Relaxed structures from a DFT study of interstitial Zn in ZrO2 (Pca21)

They can include metastable forms and reference structures, such as a clean host or a free molecule. Learned potentials proposed many of the starting structures, and made any amorphous part.

A periodic cell (O128ZnZr64, charge +1, atomic moments summing to 0.8 μB), relaxed in r2SCAN:
193
Lattice="0 10.1442 10.1948 0 10.1442 -10.1948 -10.5722 10.1442 0" pbc="T T T"
O -1.22 10.412 -8.908
O -3.869 15.021 -8.917
O -6.514 15.431 -8.918
O -9.175 20.179 -8.917
O -7.241 18.125 -8.352
O -1.902 13.006 -8.283
Zr -3.056 11.312 -7.653
Zr -0.152 8.916 -7.621
Zr -5.475 14.078 -7.649
Zr -8.092 16.409 -7.642
Zn -0.458 11.704 -7.499
O -1.506 10.328 -6.368
O -4.065 15.042 -6.374
O -6.705 15.409 -6.373
O -9.277 19.944 -6.287
O -0.67 13.044 -5.874
O -0.717 7.951 -5.818
O -3.407 12.352 -5.837
O -6.012 13.034 -5.843
O -8.616 17.351 -5.786
O -3.358 17.417 -5.826
O -5.987 18.094 -5.83
O -8.593 22.463 -5.798
Zr -2.502 8.951 -5.074
Zr -5.171 11.354 -5.07
Zr -7.776 14.037 -5.11
Zr -2.464 14.028 -5.133
Zr -10.406 16.395 -5.098
Zr -5.121 16.396 -5.096
Zr -7.737 19.081 -5.089
Zr -10.333 21.423 -5.02
O -1.223 5.263 -3.825
O -3.865 9.971 -3.82
O -6.511 10.32 -3.814
O -1.21 10.313 -3.81
O -9.154 15.018 -3.816
O -3.852 15.017 -3.831
O -6.506 15.402 -3.817
O -1.222 15.403 -3.836
O -9.118 20.104 -3.772
O -3.857 20.107 -3.822
O -6.49 20.47 -3.814
O -9.141 25.187 -3.817
O -1.938 7.952 -3.271
O -4.587 12.339 -3.26
O -7.206 13.012 -3.31
O -1.915 13.008 -3.33
O -9.871 17.404 -3.265
O -4.573 17.4 -3.278
O -7.21 18.085 -3.253
O -1.934 18.094 -3.282
O -9.827 22.506 -3.26
O -7.204 23.18 -3.278
Zr -0.17 3.895 -2.564
Zr -2.806 6.254 -2.555
Zr -8.082 11.324 -2.588
Zr -2.804 11.337 -2.556
Zr -0.165 14.047 -2.562
Zr -8.095 16.391 -2.554
Zr -2.808 16.394 -2.566
Zr -5.44 19.095 -2.555
Zr -5.453 8.958 -2.541
Zr -0.159 8.962 -2.54
Zr -5.456 14.039 -2.545
Zr -8.074 21.493 -2.536
O -1.433 5.261 -1.277
O -4.075 9.966 -1.269
O -6.718 10.34 -1.27
O -1.436 10.347 -1.269
O -9.371 15.032 -1.262
O -4.078 15.046 -1.277
O -6.735 15.399 -1.258
O -1.427 15.413 -1.283
O -9.362 20.121 -1.258
O -4.062 20.105 -1.284
O -6.707 20.478 -1.276
O -9.355 25.177 -1.274
O -0.749 2.877 -0.761
O -8.638 12.346 -0.806
O -3.36 7.269 -0.726
O -6.006 7.963 -0.717
O -0.725 7.981 -0.722
O -3.362 12.352 -0.74
O -6.013 13.039 -0.72
O -0.718 13.038 -0.744
O -8.653 17.436 -0.744
O -3.356 17.422 -0.731
O -6.001 18.111 -0.712
O -0.711 18.112 -0.724
O -8.635 22.483 -0.708
O -3.361 22.474 -0.702
O -6.011 23.173 -0.739
O -8.634 27.554 -0.711
Zr -10.378 11.336 -0.133
Zr -5.161 21.464 -0.052
Zr -2.491 3.886 -0.013
Zr -5.125 6.261 -0.016
Zr -7.772 8.975 0.01
Zr -2.5 8.982 -0.004
Zr -5.136 11.339 -0.006
Zr -7.788 14.018 0.021
Zr -2.487 14.043 -0.008
Zr -10.4 16.448 -0.039
Zr -5.138 16.405 -0.004
Zr -7.787 19.133 -0.016
Zr -2.479 19.096 -0.014
Zr -10.424 21.488 -0.002
Zr -7.777 24.189 0
Zr -10.409 26.547 -0.017
O -1.255 5.322 1.241
O -3.874 9.97 1.276
O -6.509 10.338 1.279
O -1.233 10.351 1.273
O -3.861 15.04 1.272
O -9.127 15.138 1.272
O -6.502 15.411 1.286
O -1.223 15.427 1.268
O -9.164 20.112 1.278
O -3.926 20.071 1.257
O -6.531 20.504 1.27
O -9.157 25.191 1.274
O -9.77 12.607 1.592
O -4.598 7.268 1.815
O -1.96 7.988 1.838
O -4.576 12.347 1.814
O -7.207 13.024 1.834
O -1.94 13.043 1.813
O -9.89 17.42 1.839
O -4.592 17.406 1.828
O -7.244 18.127 1.808
O -1.937 18.127 1.817
O -9.877 22.492 1.823
O -4.631 22.501 1.784
O -7.24 23.204 1.832
O -9.857 27.563 1.817
Zr -0.134 4.169 2.515
Zr -2.846 6.299 2.536
Zr -5.452 8.982 2.543
Zr -0.172 8.983 2.543
Zr -2.81 11.344 2.54
Zr -5.443 14.039 2.546
Zr -0.171 14.048 2.537
Zr -2.812 16.41 2.537
Zr -5.492 19.095 2.534
Zr -8.107 21.49 2.542
Zr -8.091 11.335 2.595
Zr -8.063 16.446 2.563
O -1.413 5.318 3.81
O -4.066 9.966 3.823
O -6.683 10.346 3.827
O -1.434 10.352 3.823
O -4.065 15.046 3.821
O -9.341 15.077 3.838
O -6.71 15.412 3.833
O -1.429 15.419 3.817
O -9.37 20.12 3.82
O -4.14 20.12 3.829
O -6.741 20.484 3.829
O -9.359 25.166 3.82
O -6.022 18.089 4.35
O -0.705 7.987 4.393
O -3.356 12.345 4.367
O -5.979 13.046 4.383
O -0.717 13.042 4.364
O -8.647 17.432 4.38
O -3.366 17.427 4.361
O -8.65 22.483 4.381
Zr -2.488 8.979 5.083
Zr -5.123 11.335 5.096
Zr -7.754 14.043 5.107
Zr -2.485 14.043 5.082
Zr -10.41 16.448 5.126
Zr -5.128 16.407 5.088
Zr -7.78 19.12 5.092
Zr -10.427 21.485 5.085
O -1.232 10.339 6.371
O -3.865 15.036 6.371
O -6.501 15.412 6.377
O -9.164 20.099 6.361
O -4.575 12.334 6.936
O -1.943 13.034 6.906
O -9.866 17.406 6.942
O -4.58 17.415 6.917
O -7.225 18.102 6.921
O -9.879 22.468 6.927
Zr -0.178 8.962 7.622
Zr -2.806 11.339 7.635
Zr -5.444 14.04 7.637
Zr -8.08 16.407 7.652
O -1.414 10.333 8.915
O -4.059 15.021 8.926
O -6.703 15.41 8.925
O -9.34 20.083 8.897

A periodic cell (O128ZnZr64, charge +2), relaxed in r2SCAN:
193
Lattice="0 10.1442 10.1948 0 10.1442 -10.1948 -10.5722 10.1442 0" pbc="T T T"
O -1.223 10.311 -8.912
O -3.862 15.017 -8.912
O -6.512 15.399 -8.91
O -9.138 20.132 -8.893
O -1.938 13.015 -8.372
O -7.177 18.071 -8.278
Zr -0.172 8.955 -7.638
Zr -2.816 11.333 -7.632
Zr -5.437 14.027 -7.64
Zr -8.111 16.35 -7.635
O -1.435 10.323 -6.361
O -4.062 15.027 -6.363
O -6.711 15.405 -6.367
O -9.369 20.094 -6.362
O -0.721 7.936 -5.838
O -3.361 12.328 -5.812
O -5.997 13.026 -5.812
O -0.72 13.022 -5.818
O -8.656 17.395 -5.839
O -3.375 17.417 -5.845
O -5.981 18.11 -5.779
O -8.66 22.467 -5.824
Zr -2.492 8.95 -5.099
Zr -5.132 11.321 -5.085
Zr -7.773 14.037 -5.121
Zr -2.482 14.031 -5.11
Zr -10.424 16.393 -5.091
Zr -5.134 16.396 -5.089
Zr -7.784 19.093 -5.1
Zr -10.435 21.454 -5.092
O -1.23 5.248 -3.82
O -3.857 9.94 -3.797
O -6.498 10.269 -3.814
O -1.233 10.321 -3.814
O -9.159 15.01 -3.825
O -3.876 15.003 -3.817
O -6.52 15.395 -3.822
O -1.23 15.414 -3.81
O -9.166 20.086 -3.819
O -3.897 20.081 -3.821
O -6.53 20.472 -3.816
O -9.189 25.125 -3.844
O -1.936 7.935 -3.283
O -4.596 12.314 -3.262
O -7.222 13.033 -3.307
O -1.958 13.024 -3.274
O -9.876 17.388 -3.273
O -4.61 17.368 -3.252
O -7.247 18.089 -3.271
O -2.021 18.069 -3.317
O -9.89 22.455 -3.262
O -7.248 23.171 -3.268
Zr -0.184 3.886 -2.554
Zr -2.804 6.239 -2.555
Zr -5.452 14.029 -2.562
Zr -0.203 13.996 -2.555
Zr -8.104 16.387 -2.552
Zr -5.475 19.088 -2.553
Zr -8.107 21.457 -2.553
Zr -5.398 8.941 -2.527
Zr -0.175 8.946 -2.55
Zr -2.815 11.321 -2.543
Zr -8.094 11.436 -2.523
Zr -2.847 16.35 -2.541
O -1.43 5.241 -1.269
O -4.103 9.969 -1.252
O -6.843 10.204 -1.276
O -1.45 10.313 -1.266
O -9.368 15.007 -1.269
O -4.088 15.006 -1.265
O -6.721 15.375 -1.271
O -1.442 15.383 -1.268
O -9.375 20.088 -1.269
O -4.119 20.091 -1.258
O -1.526 20.447 -1.26
O -6.741 20.458 -1.271
O -9.356 25.16 -1.28
O -6.051 12.955 -0.779
O -8.587 27.589 -0.799
O -0.736 2.849 -0.74
O -3.351 7.26 -0.737
O -5.975 7.934 -0.687
O -0.716 7.944 -0.717
O -8.666 12.324 -0.724
O -3.366 12.332 -0.715
O -0.728 13.012 -0.728
O -8.649 17.384 -0.721
O -3.382 17.389 -0.733
O -6.021 18.083 -0.719
O -0.788 18.063 -0.744
O -8.651 22.462 -0.714
O -3.39 22.485 -0.737
O -6.013 23.149 -0.722
Zr -2.492 3.876 -0.002
Zr -5.116 6.242 0.006
Zr -2.485 8.945 0.012
Zr -10.444 11.327 0.018
Zr -5.125 11.336 0.02
Zr -7.782 14.037 0.003
Zr -2.493 14.025 0.004
Zr -10.419 16.391 -0.002
Zr -5.144 16.396 -0.005
Zr -7.788 19.091 -0.005
Zr -2.547 19.076 0.039
Zr -10.426 21.455 -0.01
Zr -5.15 21.459 0.002
Zr -7.773 24.132 0.027
Zr -10.427 26.541 -0.024
Zr -7.728 8.915 0.22
O -1.225 5.248 1.28
O -3.845 9.956 1.296
O -6.471 10.306 1.305
O -1.218 10.329 1.28
O -9.151 15.024 1.282
O -3.867 15.027 1.283
O -6.514 15.394 1.277
O -1.211 15.42 1.272
O -9.164 20.093 1.28
O -3.876 20.107 1.297
O -6.524 20.47 1.274
O -9.168 25.174 1.266
O -9.808 27.606 1.727
O -4.563 7.253 1.82
O -1.932 7.951 1.837
O -9.87 12.343 1.817
O -4.572 12.341 1.806
O -7.215 13.014 1.808
O -1.938 13.037 1.826
O -9.872 17.397 1.832
O -4.57 17.416 1.801
O -7.232 18.103 1.841
O -1.935 18.086 1.838
O -9.868 22.479 1.817
O -4.587 22.474 1.831
O -7.227 23.173 1.842
Zr -2.804 6.243 2.544
Zr -0.166 8.954 2.543
Zr -2.795 11.337 2.544
Zr -5.45 14.037 2.543
Zr -0.174 14.028 2.537
Zr -8.101 16.399 2.548
Zr -5.445 19.106 2.53
Zr -8.109 21.471 2.531
Zr -0.166 3.889 2.55
Zr -5.397 8.94 2.587
Zr -8.093 11.346 2.572
Zr -2.812 16.389 2.552
O -1.419 5.272 3.836
O -4.061 9.969 3.833
O -6.715 10.32 3.833
O -1.421 10.332 3.818
O -9.362 15.034 3.828
O -4.082 15.026 3.83
O -6.717 15.398 3.827
O -1.434 15.386 3.825
O -9.345 20.095 3.831
O -4.078 20.092 3.843
O -6.703 20.495 3.807
O -9.362 25.169 3.816
O -6.019 13.005 4.349
O -6.001 18.091 4.341
O -0.721 7.967 4.401
O -3.372 12.332 4.37
O -0.716 13.009 4.37
O -8.656 17.407 4.383
O -3.368 17.394 4.372
O -8.65 22.471 4.372
Zr -2.524 8.975 5.05
Zr -7.735 19.119 4.994
Zr -5.154 11.312 5.091
Zr -7.767 14.001 5.065
Zr -2.497 14.021 5.093
Zr -10.426 16.409 5.091
Zr -5.126 16.395 5.093
Zr -10.412 21.479 5.088
O -1.29 10.362 6.36
O -3.873 15.014 6.375
O -6.506 15.348 6.368
O -9.114 20.069 6.394
O -7.139 17.941 6.84
O -4.611 12.316 6.91
O -1.958 13.026 6.926
O -4.57 17.393 6.916
O -9.878 22.462 6.918
O -9.848 17.443 7.004
Zr -0.459 8.966 7.644
Zr -2.864 11.345 7.642
Zr -8.067 16.153 7.612
Zr -5.437 14.001 7.655
Zn -8.474 18.782 7.842
O -4.073 15.022 8.926
O -6.715 15.356 8.932
O -9.48 20.077 8.913

A periodic cell (O128ZnZr64, charge +2), relaxed in r2SCAN:
193
Lattice="0 10.1442 10.1948 0 10.1442 -10.1948 -10.5722 10.1442 0" pbc="T T T"
O -1.16 10.304 -8.892
O -3.855 15.041 -8.917
O -6.489 15.422 -8.917
O -1.933 13.019 -8.394
O -7.183 18.1 -8.373
Zr -5.438 14.038 -7.651
Zr -0.169 8.937 -7.605
Zr -2.8 11.345 -7.63
Zr -8.072 16.392 -7.645
O -4.063 15.04 -6.367
O -6.71 15.406 -6.366
O -9.388 20.139 -6.359
O -1.451 10.326 -6.343
O -8.656 17.428 -5.855
O -0.72 7.941 -5.842
O -3.361 12.338 -5.813
O -5.989 13.033 -5.82
O -0.729 13.031 -5.831
O -3.354 17.421 -5.832
O -5.993 18.084 -5.829
O -8.695 22.513 -5.706
Zr -2.502 8.947 -5.097
Zr -5.125 11.333 -5.102
Zr -7.757 14.029 -5.1
Zr -2.483 14.044 -5.102
Zr -10.409 16.386 -5.102
Zr -5.121 16.397 -5.096
Zr -7.764 19.081 -5.079
Zr -10.471 21.489 -5.059
O -1.203 5.258 -3.816
O -3.869 9.953 -3.827
O -6.516 10.334 -3.816
O -1.229 10.315 -3.813
O -9.142 15.034 -3.823
O -3.867 15.016 -3.812
O -6.497 15.395 -3.818
O -1.224 15.403 -3.816
O -9.146 20.108 -3.823
O -3.854 20.107 -3.816
O -6.494 20.483 -3.818
O -9.148 25.169 -3.819
O -1.915 7.952 -3.278
O -7.203 13.022 -3.272
O -1.912 13.011 -3.301
O -9.84 17.425 -3.302
O -4.568 17.408 -3.271
O -7.201 18.107 -3.283
O -1.929 18.101 -3.27
O -7.202 23.18 -3.293
O -4.566 12.32 -3.248
O -9.883 22.458 -3.224
Zr -0.156 3.886 -2.552
Zr -2.789 6.262 -2.554
Zr -5.45 8.952 -2.559
Zr -0.133 8.973 -2.556
Zr -8.123 11.312 -2.649
Zr -2.766 11.312 -2.593
Zr -5.433 14.017 -2.553
Zr -8.091 16.428 -2.582
Zr -2.804 16.401 -2.563
Zr -8.076 21.48 -2.557
Zr -0.154 14.033 -2.543
Zr -5.425 19.122 -2.548
O -1.412 5.27 -1.273
O -4.005 9.927 -1.285
O -1.391 10.349 -1.272
O -4.059 15.018 -1.263
O -9.351 15.083 -1.282
O -6.671 15.447 -1.297
O -1.412 15.424 -1.271
O -9.326 20.102 -1.274
O -4.055 20.108 -1.267
O -6.693 20.49 -1.275
O -9.342 25.179 -1.275
O -6.755 10.354 -1.249
O -3.267 12.364 -0.773
O -8.717 12.491 -0.819
O -8.641 27.539 -0.771
O -0.715 2.892 -0.733
O -3.329 7.26 -0.726
O -5.983 7.958 -0.738
O -0.674 7.969 -0.738
O -6.017 12.979 -0.655
O -0.677 13.063 -0.705
O -8.61 17.406 -0.726
O -3.33 17.408 -0.728
O -5.971 18.117 -0.72
O -0.699 18.11 -0.726
O -8.609 22.485 -0.726
O -3.353 22.498 -0.742
O -5.981 23.186 -0.724
Zr -2.481 3.901 -0.01
Zr -5.1 6.252 -0.008
Zr -7.757 8.831 0.029
Zr -2.423 8.942 -0.006
Zr -10.457 11.348 0.024
Zr -4.842 11.322 -0.003
Zr -2.442 14.077 0.004
Zr -7.785 14.26 -0.042
Zr -10.418 16.427 0.006
Zr -5.084 16.433 -0.009
Zr -7.75 19.118 -0.009
Zr -2.468 19.106 0.005
Zr -10.382 21.486 -0.01
Zr -5.108 21.484 -0.003
Zr -7.756 24.186 -0.006
Zr -10.408 26.547 -0.019
Zn -7.433 11.597 0.224
O -8.929 10.165 1.233
O -1.214 5.265 1.277
O -3.74 9.988 1.289
O -6.322 10.332 1.257
O -1.158 10.34 1.29
O -3.843 15.049 1.281
O -9.138 15.072 1.28
O -6.5 15.41 1.265
O -1.195 15.429 1.283
O -9.113 20.118 1.273
O -3.825 20.121 1.283
O -6.479 20.485 1.277
O -9.138 25.208 1.277
O -7.266 12.98 1.731
O -9.789 27.651 1.741
O -4.545 7.291 1.799
O -1.893 7.944 1.809
O -4.494 12.375 1.798
O -1.903 13.044 1.812
O -9.843 17.424 1.823
O -4.559 17.419 1.817
O -7.206 18.11 1.829
O -1.919 18.093 1.833
O -9.835 22.495 1.823
O -4.571 22.485 1.83
O -7.21 23.191 1.825
O -9.883 12.364 1.869
Zr -2.793 6.266 2.543
Zr -0.134 8.97 2.546
Zr -5.431 14.035 2.518
Zr -0.143 14.033 2.541
Zr -5.432 19.119 2.538
Zr -8.069 21.484 2.54
Zr -0.171 3.905 2.553
Zr -5.401 8.956 2.565
Zr -2.735 11.357 2.583
Zr -8.085 16.44 2.569
Zr -2.794 16.401 2.551
Zr -8.11 11.409 2.804
O -1.427 5.271 3.832
O -4.062 9.978 3.831
O -6.719 10.29 3.847
O -1.41 10.323 3.844
O -9.345 15.03 3.831
O -4.078 15.008 3.818
O -6.689 15.399 3.813
O -1.421 15.402 3.833
O -9.335 20.105 3.819
O -4.074 20.102 3.832
O -6.697 20.482 3.827
O -9.346 25.183 3.823
O -6.079 12.947 4.25
O -0.72 13.012 4.345
O -0.7 7.957 4.376
O -3.36 12.35 4.382
O -8.632 17.401 4.385
O -3.353 17.393 4.37
O -5.993 18.095 4.36
O -8.631 22.475 4.381
Zr -2.47 8.953 5.109
Zr -5.114 11.33 5.101
Zr -2.475 14.039 5.101
Zr -7.746 14.09 5.112
Zr -10.421 16.406 5.102
Zr -5.114 16.404 5.083
Zr -7.752 19.103 5.076
Zr -10.414 21.468 5.076
O -1.21 10.34 6.391
O -3.853 15.045 6.372
O -6.497 15.403 6.361
O -9.156 20.082 6.353
O -4.568 12.351 6.898
O -1.92 13.035 6.92
O -9.862 17.406 6.926
O -4.568 17.424 6.911
O -7.208 18.1 6.913
O -9.857 22.484 6.882
Zr -2.796 11.334 7.643
Zr -8.086 16.395 7.62
Zr -0.155 8.967 7.656
Zr -5.435 14.035 7.653
O -1.435 10.348 8.95
O -4.056 15.038 8.921
O -6.701 15.416 8.915
O -9.374 20.16 8.924

A periodic cell (O64ZnZr32, charge +2), relaxed in HSE06:
97
Lattice="10.5722 0 0 5.2861 -10.1442 0 5.2861 0 -10.1948" pbc="T T T"
Zr 10.69 -8.941 -10.176
Zr 10.724 -3.845 -10.191
Zr 8.083 -1.282 -10.176
Zn 13.798 -8.62 -10.024
O 14.755 -9.948 -8.953
O 19.996 -9.985 -8.902
O 11.997 -5.19 -8.915
O 17.293 -5.225 -8.924
O 9.365 -4.88 -8.922
O 14.638 -4.889 -8.937
O 6.83 -0.079 -8.927
O 12.116 -0.144 -8.922
O 13.86 -7.315 -8.459
O 11.265 -7.925 -8.357
O 16.643 -7.919 -8.398
O 8.66 -7.271 -8.409
O 6.045 -2.825 -8.438
O 11.302 -2.826 -8.398
O 8.66 -2.208 -8.405
O 13.958 -2.21 -8.38
Zr 15.691 -6.273 -7.677
Zr 18.39 -8.934 -7.595
Zr 10.394 -6.255 -7.635
Zr 7.764 -3.893 -7.64
Zr 13.042 -3.849 -7.615
Zr 5.134 -1.199 -7.633
Zr 10.413 -1.183 -7.638
Zr 12.985 -8.922 -7.446
O 14.39 -10.005 -6.357
O 6.469 -5.265 -6.389
O 11.771 -5.248 -6.367
O 9.116 -4.905 -6.368
O 14.423 -4.905 -6.387
O 11.761 -0.168 -6.386
O 9.125 -9.986 -6.344
O 6.453 -0.156 -6.348
O 15.071 -7.328 -5.943
O 7.19 -2.877 -5.854
O 4.554 -2.221 -5.857
O 9.841 -2.221 -5.855
O 7.195 -7.948 -5.817
O 12.44 -7.931 -5.752
O 9.821 -7.289 -5.846
O 12.483 -2.88 -5.831
Zr 15.996 -8.96 -5.128
Zr 8.082 -6.257 -5.089
Zr 13.381 -6.223 -5.092
Zr 5.439 -3.898 -5.114
Zr 10.711 -3.896 -5.091
Zr 8.081 -1.222 -5.081
Zr 13.371 -1.214 -5.102
Zr 10.679 -8.953 -5.048
O 11.979 -0.198 -3.85
O 9.327 -9.98 -3.807
O 14.646 -9.972 -3.827
O 11.988 -5.271 -3.819
O 6.708 -5.242 -3.828
O 9.355 -4.914 -3.821
O 14.64 -4.904 -3.838
O 6.706 -0.181 -3.831
O 5.997 -7.939 -3.336
O 8.656 -7.293 -3.293
O 13.956 -7.279 -3.325
O 6.008 -2.851 -3.305
O 11.287 -2.878 -3.291
O 3.367 -2.213 -3.296
O 8.657 -2.195 -3.292
O 11.277 -7.974 -3.23
Zr 7.716 -8.98 -2.65
Zr 13.096 -8.979 -2.606
Zr 5.121 -6.262 -2.551
Zr 7.753 -3.861 -2.586
Zr 13.042 -3.9 -2.579
Zr 5.116 -1.19 -2.555
Zr 10.407 -6.282 -2.545
Zr 10.428 -1.18 -2.547
O 14.442 -9.954 -1.27
O 9.096 -9.937 -1.264
O 11.784 -5.271 -1.272
O 6.493 -5.199 -1.283
O 3.86 -4.871 -1.286
O 9.162 -4.857 -1.3
O 6.571 -0.223 -1.294
O 1.204 -0.127 -1.277
O 12.583 -7.924 -0.785
O 7.149 -7.812 -0.811
O 1.931 -2.891 -0.773
O 4.58 -7.245 -0.748
O 7.238 -2.89 -0.731
O 4.577 -2.172 -0.749
O 9.891 -2.191 -0.742
O 9.845 -7.308 -0.65
Zr 11.056 -8.973 -0.005
Zr 13.41 -6.207 0
Zr 8.047 -6.013 -0.028
Zr 10.759 -3.887 -0.011
Zr 8.152 -1.226 -0.006

A periodic cell (O64ZnZr32, charge +1, net moment 1 μB), relaxed in HSE06:
97
Lattice="10.5722 0 0 5.2861 -10.1442 0 5.2861 0 -10.1948" pbc="T T T"
Zr 13.366 -6.292 -10.179
O 9.346 -4.852 -8.96
O 14.63 -9.977 -8.934
O 19.95 -9.904 -8.919
O 17.298 -5.274 -8.925
O 12.037 -5.157 -8.933
O 14.658 -4.89 -8.925
O 11.946 -0.222 -8.943
O 6.697 -0.121 -8.924
O 11.373 -7.7 -8.616
O 16.528 -7.942 -8.426
O 13.938 -7.279 -8.391
O 6.005 -2.887 -8.401
O 11.275 -2.88 -8.376
O 8.612 -2.193 -8.377
O 13.94 -2.167 -8.399
O 8.681 -7.307 -8.308
Zr 18.086 -8.987 -7.657
Zr 10.457 -5.996 -7.685
Zr 10.366 -1.21 -7.659
Zr 13.053 -8.964 -7.6
Zr 15.674 -6.236 -7.646
Zr 7.741 -3.887 -7.648
Zr 13.088 -3.837 -7.641
Zr 5.153 -1.236 -7.624
Zn 10.11 -8.6 -7.517
O 9.079 -9.989 -6.387
O 14.424 -9.973 -6.367
O 6.506 -5.271 -6.386
O 11.81 -5.209 -6.371
O 9.169 -4.872 -6.396
O 14.434 -4.899 -6.378
O 11.724 -0.173 -6.385
O 6.576 -0.36 -6.282
O 17.745 -7.952 -5.852
O 9.915 -7.274 -5.911
O 4.573 -2.238 -5.858
O 12.545 -7.968 -5.821
O 15.146 -7.275 -5.849
O 7.234 -2.938 -5.82
O 12.504 -2.857 -5.839
O 9.864 -2.212 -5.832
Zr 15.985 -8.962 -5.073
Zr 8.126 -6.289 -5.143
Zr 13.402 -6.266 -5.092
Zr 5.475 -3.914 -5.098
Zr 10.753 -3.869 -5.07
Zr 8.116 -1.227 -5.088
Zr 13.388 -1.209 -5.084
Zr 10.833 -9.017 -5.023
O 9.398 -10.018 -3.824
O 14.665 -10.005 -3.811
O 6.749 -5.29 -3.836
O 12.027 -5.256 -3.824
O 9.378 -4.922 -3.839
O 14.672 -4.92 -3.828
O 6.766 -0.189 -3.777
O 12.025 -0.191 -3.847
O 8.693 -7.323 -3.381
O 6.01 -7.974 -3.281
O 11.338 -7.938 -3.264
O 13.963 -7.299 -3.314
O 6.018 -2.9 -3.289
O 11.311 -2.89 -3.284
O 3.379 -2.232 -3.295
O 8.673 -2.248 -3.278
Zr 7.8 -8.976 -2.606
Zr 5.14 -6.272 -2.562
Zr 10.411 -6.268 -2.558
Zr 7.78 -3.926 -2.564
Zr 10.415 -1.224 -2.558
Zr 13.078 -8.956 -2.526
Zr 13.075 -3.908 -2.544
Zr 5.145 -1.217 -2.545
O 9.14 -9.981 -1.288
O 14.453 -9.988 -1.276
O 6.494 -5.255 -1.273
O 11.792 -5.277 -1.277
O 3.858 -4.919 -1.282
O 9.134 -4.923 -1.277
O 1.239 -0.212 -1.306
O 6.504 -0.183 -1.273
O 7.224 -7.949 -0.834
O 4.539 -7.302 -0.788
O 9.835 -7.294 -0.771
O 7.215 -2.855 -0.758
O 12.498 -7.965 -0.71
O 1.934 -2.89 -0.735
O 4.562 -2.193 -0.738
O 9.862 -2.215 -0.737
Zr 5.497 -8.965 -0.139
Zr 10.692 -8.989 -0.046
Zr 13.381 -6.283 -0.009
Zr 5.473 -3.855 -0.04
Zr 10.743 -3.911 -0.022
Zr 2.794 -1.186 0
Zr 8.106 -1.193 -0.014

A periodic cell (O64ZnZr32), relaxed in HSE06:
97
Lattice="10.5722 0 0 5.2861 -10.1442 0 5.2861 0 -10.1948" pbc="T T T"
Zr 13.304 -6.351 -10.113
O 14.635 -9.988 -8.95
O 19.926 -9.882 -8.956
O 9.354 -4.856 -8.955
O 6.694 -0.127 -8.966
O 17.31 -5.273 -8.918
O 12.053 -5.106 -8.911
O 14.665 -4.906 -8.905
O 11.964 -0.211 -8.941
O 11.425 -7.572 -8.827
O 16.563 -7.942 -8.412
O 6.002 -2.874 -8.382
O 11.278 -2.856 -8.368
O 8.615 -2.192 -8.379
O 13.95 -2.155 -8.41
O 8.742 -7.316 -8.289
O 13.938 -7.295 -8.343
Zr 10.453 -5.997 -7.673
Zr 10.368 -1.191 -7.661
Zr 12.985 -8.985 -7.565
Zr 18.148 -8.998 -7.641
Zn 10.267 -8.611 -7.631
Zr 15.682 -6.253 -7.639
Zr 7.731 -3.87 -7.645
Zr 13.11 -3.819 -7.634
Zr 5.155 -1.164 -7.61
O 9.04 -10.045 -6.371
O 14.427 -9.971 -6.374
O 6.512 -5.282 -6.381
O 11.82 -5.225 -6.363
O 14.441 -4.899 -6.37
O 9.18 -4.847 -6.397
O 11.723 -0.175 -6.393
O 6.626 -0.45 -6.251
O 4.574 -2.253 -5.852
O 7.192 -7.964 -5.841
O 12.563 -7.984 -5.772
O 15.159 -7.263 -5.829
O 9.899 -7.21 -5.847
O 7.256 -2.978 -5.789
O 12.501 -2.877 -5.833
O 9.875 -2.208 -5.821
Zr 10.814 -9.018 -5.117
Zr 15.984 -8.967 -5.092
Zr 8.135 -6.286 -5.137
Zr 13.402 -6.257 -5.085
Zr 5.48 -3.911 -5.092
Zr 10.747 -3.884 -5.068
Zr 8.127 -1.239 -5.073
Zr 13.378 -1.231 -5.078
O 12.007 -0.203 -3.865
O 9.391 -10.011 -3.847
O 14.655 -10.005 -3.823
O 6.74 -5.295 -3.816
O 12.022 -5.254 -3.816
O 9.373 -4.916 -3.82
O 14.664 -4.914 -3.821
O 6.748 -0.183 -3.781
O 8.674 -7.311 -3.358
O 5.991 -7.987 -3.295
O 11.31 -7.938 -3.264
O 13.948 -7.289 -3.314
O 6.011 -2.898 -3.279
O 11.309 -2.889 -3.287
O 8.665 -2.255 -3.254
O 3.373 -2.227 -3.276
Zr 7.804 -8.991 -2.643
Zr 5.137 -6.274 -2.569
Zr 5.147 -1.2 -2.56
Zr 10.403 -1.227 -2.568
Zr 13.049 -8.946 -2.547
Zr 10.388 -6.284 -2.535
Zr 7.773 -3.943 -2.538
Zr 13.063 -3.905 -2.534
O 9.142 -9.978 -1.305
O 14.448 -9.991 -1.302
O 11.773 -5.272 -1.266
O 3.838 -4.921 -1.276
O 1.246 -0.226 -1.334
O 6.502 -0.178 -1.272
O 6.459 -5.259 -1.249
O 9.098 -4.94 -1.248
O 7.23 -7.959 -0.907
O 4.508 -7.315 -0.831
O 7.212 -2.852 -0.751
O 12.49 -7.952 -0.715
O 9.822 -7.297 -0.728
O 1.931 -2.894 -0.726
O 4.567 -2.189 -0.741
O 9.863 -2.217 -0.738
Zr 5.507 -8.956 -0.197
Zr 10.697 -8.987 -0.031
Zr 13.379 -6.276 -0.011
Zr 10.727 -3.909 0.001
Zr 5.474 -3.84 -0.023
Zr 2.801 -1.185 -0.014
Zr 8.107 -1.183 -0.022
